Relaxed structures: Na2TeO3

In Na2TeO3, a fraction x of the Te atoms was replaced by Se. Every composition used one cell of 12 atoms with 2 of these sites, and the atoms and the lattice relaxed.

Na2SeO3 (P321), relaxed in PBEsol (Quantum ESPRESSO):
{"group": "P321", "cell": {"a": 5.576, "c": 6.306}, "sites": [["Na", "1a", 0, 0, 0], ["Na", "1b", 0, 0, 0.5], ["Na", "2d", "1/3", "2/3", 0.3718], ["O", "6g", 0.0933, 0.727, 0.7358], ["Se", "2d", "1/3", "2/3", 0.8536]]}
